Relaxed structures: Y4RuNi3

Films of Y4RuNi3 with (110) faces were cut to different thicknesses. Each has the bulk's composition, and bare surfaces. The in-plane lattice was held at the bulk's, and all atoms relaxed.

The (110) surface of Y4RuNi3 (P4/mmm), 4.7 Å film, relaxed in r2SCAN:
16
Lattice="13.4624 0 0 0 4.7804 0 0 0 15.3632" pbc="T T F"
Y 1.699 2.39 6.399
Y 5.097 2.39 6.383
Y 8.366 2.39 6.383
Y 11.764 2.39 6.399
Ru 6.731 0 6.82
Ni 0 0 6.997
Ni 3.368 0 6.974
Ni 10.094 0 6.974
Ni 0 2.39 8.366
Ni 3.368 2.39 8.389
Ni 10.094 2.39 8.389
Ru 6.731 2.39 8.543
Y 1.699 0 8.964
Y 5.097 0 8.98
Y 8.366 0 8.98
Y 11.764 0 8.964

The (110) surface of Y4RuNi3 (P4/mmm), 4.7 Å film, relaxed in PBEsol:
16
Lattice="13.3453 0 0 0 4.7263 0 0 0 15.3632" pbc="T T F"
Y 1.684 2.363 6.406
Y 5.046 2.363 6.383
Y 8.299 2.363 6.383
Y 11.661 2.363 6.406
Ru 6.673 0 6.844
Ni 0 0 6.995
Ni 3.337 0 6.978
Ni 10.008 0 6.978
Ni 0 2.363 8.368
Ni 3.337 2.363 8.385
Ni 10.008 2.363 8.385
Ru 6.673 2.363 8.52
Y 1.684 0 8.957
Y 5.046 0 8.98
Y 8.299 0 8.98
Y 11.661 0 8.957

The (110) surface of Y4RuNi3 (P4/mmm), 7.1 Å film, relaxed in r2SCAN:
24
Lattice="13.4624 0 0 0 4.7804 0 0 0 17.7264" pbc="T T F"
Y 5.081 2.39 6.416
Y 8.381 2.39 6.416
Y 1.68 2.39 6.48
Y 11.782 2.39 6.48
Ru 6.731 0 6.646
Ni 0 0 6.739
Ni 3.369 0 6.71
Ni 10.093 0 6.71
Y 1.692 0 8.863
Y 5.066 0 8.863
Y 8.397 0 8.863
Y 11.771 0 8.863
Ni 0 2.39 8.863
Ni 3.349 2.39 8.863
Ru 6.731 2.39 8.863
Ni 10.114 2.39 8.863
Ni 0 0 10.987
Ni 3.369 0 11.016
Ni 10.093 0 11.016
Ru 6.731 0 11.08
Y 1.68 2.39 11.247
Y 11.782 2.39 11.247
Y 5.081 2.39 11.311
Y 8.381 2.39 11.311

The (110) surface of Y4RuNi3 (P4/mmm), 7.1 Å film, relaxed in PBEsol:
24
Lattice="13.3453 0 0 0 4.7263 0 0 0 17.7264" pbc="T T F"
Y 5.04 2.363 6.434
Y 8.305 2.363 6.434
Y 1.668 2.363 6.508
Y 11.677 2.363 6.508
Ni 3.341 0 6.73
Ru 6.673 0 6.686
Ni 10.004 0 6.73
Ni 0 0 6.764
Y 1.68 0 8.863
Y 5.016 0 8.863
Y 8.329 0 8.863
Y 11.665 0 8.863
Ni 0 2.363 8.863
Ni 3.323 2.363 8.863
Ru 6.673 2.363 8.863
Ni 10.022 2.363 8.863
Ni 0 0 10.963
Ni 3.341 0 10.996
Ru 6.673 0 11.04
Ni 10.004 0 10.996
Y 1.668 2.363 11.219
Y 11.677 2.363 11.219
Y 5.04 2.363 11.293
Y 8.305 2.363 11.293

The (110) surface of Y4RuNi3 (P4/mmm), 9.5 Å film, relaxed in r2SCAN:
32
Lattice="13.4624 0 0 0 4.7804 0 0 0 20.0896" pbc="T T F"
Y 1.684 2.39 6.423
Y 5.085 2.39 6.397
Y 8.377 2.39 6.397
Y 11.779 2.39 6.423
Ru 6.731 0 6.675
Ni 0 0 6.823
Ni 3.351 0 6.78
Ni 10.112 0 6.78
Ni 0 2.39 8.629
Ni 3.344 2.39 8.622
Ni 10.118 2.39 8.622
Ru 6.731 2.39 8.79
Y 1.691 0 8.9
Y 5.064 0 8.875
Y 8.399 0 8.875
Y 11.771 0 8.9
Y 1.691 2.39 11.19
Y 5.064 2.39 11.215
Y 8.399 2.39 11.215
Y 11.771 2.39 11.19
Ru 6.731 0 11.3
Ni 0 0 11.461
Ni 3.344 0 11.467
Ni 10.118 0 11.467
Ni 0 2.39 13.266
Ni 3.351 2.39 13.31
Ni 10.112 2.39 13.31
Ru 6.731 2.39 13.414
Y 1.684 0 13.667
Y 5.085 0 13.693
Y 8.377 0 13.693
Y 11.779 0 13.667

The (110) surface of Y4RuNi3 (P4/mmm), 9.5 Å film, relaxed in PBEsol:
32
Lattice="13.3453 0 0 0 4.7263 0 0 0 20.0896" pbc="T T F"
Y 1.669 2.363 6.441
Y 5.045 2.363 6.428
Y 8.3 2.363 6.428
Y 11.677 2.363 6.441
Ru 6.673 0 6.735
Ni 3.319 0 6.817
Ni 10.027 0 6.817
Ni 0 0 6.853
Ni 0 2.363 8.605
Ni 3.305 2.363 8.606
Ni 10.04 2.363 8.606
Ru 6.673 2.363 8.79
Y 1.672 0 8.914
Y 5.013 0 8.895
Y 8.332 0 8.895
Y 11.673 0 8.914
Y 1.672 2.363 11.176
Y 5.013 2.363 11.195
Y 8.332 2.363 11.195
Y 11.673 2.363 11.176
Ru 6.673 0 11.3
Ni 0 0 11.484
Ni 3.305 0 11.483
Ni 10.04 0 11.483
Ni 0 2.363 13.236
Ni 3.319 2.363 13.273
Ni 10.027 2.363 13.273
Ru 6.673 2.363 13.355
Y 1.669 0 13.649
Y 11.677 0 13.649
Y 5.045 0 13.662
Y 8.3 0 13.662

The (110) surface of Y4RuNi3 (P4/mmm), 11.8 Å film, relaxed in r2SCAN:
40
Lattice="13.4624 0 0 0 4.7804 0 0 0 22.4528" pbc="T T F"
Y 1.684 2.39 6.418
Y 5.079 2.39 6.403
Y 8.384 2.39 6.403
Y 11.779 2.39 6.418
Ni 3.353 0 6.734
Ru 6.731 0 6.653
Ni 10.11 0 6.734
Ni 0 0 6.765
Ni 0 2.39 8.665
Ni 3.337 2.39 8.693
Ni 10.125 2.39 8.693
Ru 6.731 2.39 8.819
Y 1.685 0 8.862
Y 5.06 0 8.851
Y 8.403 0 8.851
Y 11.778 0 8.862
Ni 0 0 11.226
Ni 3.333 0 11.226
Ru 6.731 0 11.226
Ni 10.129 0 11.226
Y 1.68 2.39 11.226
Y 5.056 2.39 11.226
Y 8.407 2.39 11.226
Y 11.783 2.39 11.226
Y 1.685 0 13.591
Y 5.06 0 13.602
Y 8.403 0 13.602
Y 11.778 0 13.591
Ru 6.731 2.39 13.633
Ni 0 2.39 13.787
Ni 3.337 2.39 13.759
Ni 10.125 2.39 13.759
Ni 0 0 15.688
Ni 3.353 0 15.719
Ni 10.11 0 15.719
Ru 6.731 0 15.799
Y 1.684 2.39 16.035
Y 5.079 2.39 16.049
Y 8.384 2.39 16.049
Y 11.779 2.39 16.035

The (110) surface of Y4RuNi3 (P4/mmm), 11.8 Å film, relaxed in PBEsol:
40
Lattice="13.3453 0 0 0 4.7263 0 0 0 22.4528" pbc="T T F"
Y 1.669 2.363 6.456
Y 5.038 2.363 6.45
Y 8.307 2.363 6.45
Y 11.676 2.363 6.456
Ru 6.673 0 6.73
Ni 0 0 6.808
Ni 3.323 0 6.784
Ni 10.022 0 6.784
Ni 0 2.363 8.665
Ni 3.301 2.363 8.699
Ni 10.045 2.363 8.699
Ru 6.673 2.363 8.842
Y 1.667 0 8.886
Y 5.009 0 8.883
Y 8.337 0 8.883
Y 11.678 0 8.886
Ni 0 0 11.226
Ni 3.296 0 11.226
Ru 6.673 0 11.226
Ni 10.049 0 11.226
Y 1.661 2.363 11.226
Y 5.008 2.363 11.226
Y 8.337 2.363 11.226
Y 11.684 2.363 11.226
Y 1.667 0 13.567
Y 5.009 0 13.569
Y 8.337 0 13.569
Y 11.678 0 13.567
Ru 6.673 2.363 13.611
Ni 0 2.363 13.787
Ni 3.301 2.363 13.754
Ni 10.045 2.363 13.754
Ni 0 0 15.645
Ni 3.323 0 15.669
Ru 6.673 0 15.723
Ni 10.022 0 15.669
Y 1.669 2.363 15.996
Y 5.038 2.363 16.003
Y 8.307 2.363 16.003
Y 11.676 2.363 15.996
